Relaxed structures: Ag2GeSSe2

In Ag2GeSSe2, every Ag atom was replaced by Na or Cu. Each began in the structure of Ag2GeSSe2, and the atoms and the lattice relaxed within its symmetry.

Ag2GeSSe2 (Cmc21), relaxed in BEEF-vdW (VASP):
{"group": "Cmc2_1", "cell": {"a": 12.624, "b": 7.359, "c": 6.727}, "sites": [["Ag", "8b", 0.1434, 0.1512, 0.4999], ["Ge", "4a", 0, 0.347, 0.0217], ["S", "4a", 0, 0.3632, 0.6624], ["Se", "8b", 0.1596, 0.1985, 0.1062]]}

Na2GeSSe2 (Cmc21), relaxed in PBEsol (GPAW):
{"group": "Cmc2_1", "cell": {"a": 13.845, "b": 7.947, "c": 5.953}, "sites": [["Ge", "4a", 0, 0.3479, 0.0011], ["Na", "8b", 0.1586, 0.1591, 0.4336], ["S", "4a", 0, 0.3794, 0.3855], ["Se", "8b", 0.1435, 0.209, 0.925]]}

Cu2GeSSe2 (Cmc21), relaxed in r2SCAN (VASP):
{"group": "Cmc2_1", "cell": {"a": 11.58, "b": 6.66, "c": 6.348}, "sites": [["Cu", "8b", 0.1546, 0.1735, 0.4988], ["Ge", "4a", 0, 0.3344, 0.9893], ["S", "4a", 0, 0.3364, 0.3656], ["Se", "8b", 0.1682, 0.1693, 0.8756]]}

Cu2GeSSe2 (Cmc21), relaxed in PBEsol (GPAW):
{"group": "Cmc2_1", "cell": {"a": 11.533, "b": 6.629, "c": 6.325}, "sites": [["Cu", "8b", 0.1552, 0.1743, 0.4989], ["Ge", "4a", 0, 0.3332, 0.9899], ["S", "4a", 0, 0.334, 0.3675], ["Se", "8b", 0.1699, 0.1665, 0.8743]]}

Cu2GeSSe2 (Cmc21), relaxed in BEEF-vdW (VASP):
{"group": "Cmc2_1", "cell": {"a": 11.829, "b": 6.795, "c": 6.486}, "sites": [["Cu", "8b", 0.1549, 0.174, 0.4989], ["Ge", "4a", 0, 0.3343, 0.9894], ["S", "4a", 0, 0.3375, 0.3654], ["Se", "8b", 0.1678, 0.1692, 0.8756]]}

Na2GeSSe2 (Cmc21), held on the lattice of Ag2GeSSe2, relaxed in r2SCAN (VASP):
{"group": "Cmc2_1", "cell": {"a": 12.275, "b": 7.227, "c": 6.594}, "sites": [["Ge", "4a", 0, 0.3507, 0.0177], ["Na", "8b", 0.149, 0.1547, 0.5074], ["S", "4a", 0, 0.3703, 0.6666], ["Se", "8b", 0.156, 0.2043, 0.0986]]}

Na2GeSSe2 (Cmc21), held on the lattice of Ag2GeSSe2, relaxed in PBEsol (GPAW):
{"group": "Cmc2_1", "cell": {"a": 12.132, "b": 7.107, "c": 6.585}, "sites": [["Ge", "4a", 0, 0.3649, 0.9858], ["Na", "8b", 0.1456, 0.1271, 0.5005], ["S", "4a", 0, 0.3502, 0.3366], ["Se", "8b", 0.1606, 0.2296, 0.8901]]}
